Relaxed structures: InGa2AlO6

A uniaxial stress strained InGa2AlO6 along [010]. Positive strain is tensile. Indices refer to the conventional cell of the ordered crystal (Cm). The atoms and the rest of the lattice relaxed, so that the only stress is the imposed one.

InGa2AlO6 (Cm), +1% uniaxial strain along [010], relaxed in PBEsol:
{"group": "Cm", "cell": {"a": 12.362, "b": 3.126, "c": 5.915, "beta": 103.37}, "sites": [["Al", "2a", 0.3456, 0, 0.6907], ["Ga", "2a", 0.0858, 0, 0.7933], ["Ga", "2a", 0.3984, 0.5, 0.1957], ["In", "2a", 0.1553, 0.5, 0.3212], ["O", "2a", 0.0024, 0.5, 0.7403], ["O", "2a", 0.1709, 0, 0.0911], ["O", "2a", 0.1816, 0, 0.5888], ["O", "2a", 0.3351, 0.5, 0.4558], ["O", "2a", 0.3436, 0.5, 0.8781], ["O", "2a", 0.4812, 0, 0.245]]}

InGa2AlO6 (Cm), +2% uniaxial strain along [010], relaxed in PBEsol:
{"group": "Cm", "cell": {"a": 12.306, "b": 3.157, "c": 5.911, "beta": 103.4}, "sites": [["Al", "2a", 0.3456, 0, 0.6911], ["Ga", "2a", 0.0855, 0, 0.7934], ["Ga", "2a", 0.3988, 0.5, 0.1955], ["In", "2a", 0.1554, 0.5, 0.3213], ["O", "2a", 0.0029, 0.5, 0.7405], ["O", "2a", 0.1701, 0, 0.0922], ["O", "2a", 0.1816, 0, 0.5884], ["O", "2a", 0.3355, 0.5, 0.4558], ["O", "2a", 0.3439, 0.5, 0.8776], ["O", "2a", 0.4806, 0, 0.2442]]}

InGa2AlO6 (Cm), +3% uniaxial strain along [010], relaxed in PBEsol:
{"group": "Cm", "cell": {"a": 12.249, "b": 3.188, "c": 5.907, "beta": 103.45}, "sites": [["Al", "2a", 0.3457, 0, 0.6915], ["Ga", "2a", 0.0852, 0, 0.7935], ["Ga", "2a", 0.3992, 0.5, 0.1953], ["In", "2a", 0.1555, 0.5, 0.3213], ["O", "2a", 0.0034, 0.5, 0.7406], ["O", "2a", 0.1694, 0, 0.0933], ["O", "2a", 0.1816, 0, 0.588], ["O", "2a", 0.3359, 0.5, 0.4558], ["O", "2a", 0.3442, 0.5, 0.8771], ["O", "2a", 0.48, 0, 0.2435]]}

InGa2AlO6 (Cm), +3% uniaxial strain along [010], other dimensions held, relaxed in PBEsol:
{"group": "Cm", "cell": {"a": 12.421, "b": 3.188, "c": 5.918, "beta": 103.29}, "sites": [["Al", "2a", 0.346, 0, 0.6916], ["Ga", "2a", 0.0842, 0, 0.792], ["Ga", "2a", 0.4011, 0.5, 0.1969], ["In", "2a", 0.1558, 0.5, 0.3218], ["O", "2a", 0.0027, 0.5, 0.7384], ["O", "2a", 0.1661, 0, 0.0921], ["O", "2a", 0.1822, 0, 0.5898], ["O", "2a", 0.3349, 0.5, 0.4536], ["O", "2a", 0.3457, 0.5, 0.8784], ["O", "2a", 0.4812, 0, 0.2454]]}
